Relaxed structures: CoFeB

Biaxial strain was applied to CoFeB in the (001) plane. Positive strain is tensile. Indices refer to the conventional cell of the ordered crystal (Ima2). On the tetragonal axes of the simpler crystal in which Co and Fe aren't told apart, (001) is of the type {100}. The atoms and the rest of the lattice relaxed, so that the only stress is the imposed one.

CoFeB (Ima2), -1.6% biaxial strain in the (001) plane, spin-polarized, relaxed in PBEsol (VASP):
{"group": "Ima2", "cell": {"a": 4.081, "b": 4.896, "c": 5.039}, "sites": [["B", "4a", 0, 0, 0.2516], ["Co", "4b", 0.25, 0.6616, 0.0836], ["Fe", "4b", 0.25, 0.1603, 0.9148]]}

CoFeB (Ima2), -0.8% biaxial strain in the (001) plane, spin-polarized, relaxed in PBEsol (VASP):
{"group": "Ima2", "cell": {"a": 4.114, "b": 4.936, "c": 5.003}, "sites": [["B", "4a", 0, 0, 0.2518], ["Co", "4b", 0.25, 0.6628, 0.0834], ["Fe", "4b", 0.25, 0.1612, 0.9148]]}

CoFeB (Ima2), +0.8% biaxial strain in the (001) plane, spin-polarized, relaxed in PBEsol (VASP):
{"group": "Ima2", "cell": {"a": 4.18, "b": 5.016, "c": 4.936}, "sites": [["B", "4a", 0, 0, 0.2524], ["Co", "4b", 0.25, 0.665, 0.083], ["Fe", "4b", 0.25, 0.163, 0.9147]]}

CoFeB (Ima2), +1.6% biaxial strain in the (001) plane, spin-polarized, relaxed in PBEsol (VASP):
{"group": "Ima2", "cell": {"a": 4.213, "b": 5.056, "c": 4.904}, "sites": [["B", "4a", 0, 0, 0.2527], ["Co", "4b", 0.25, 0.6661, 0.0827], ["Fe", "4b", 0.25, 0.1638, 0.9146]]}

CoFeB (Ima2), +1.6% biaxial strain in the (001) plane, other dimensions held, spin-polarized, relaxed in PBEsol (VASP):
{"group": "Ima2", "cell": {"a": 4.213, "b": 5.056, "c": 4.968}, "sites": [["B", "4a", 0, 0, 0.2526], ["Co", "4b", 0.25, 0.6657, 0.0823], ["Fe", "4b", 0.25, 0.1632, 0.9151]]}
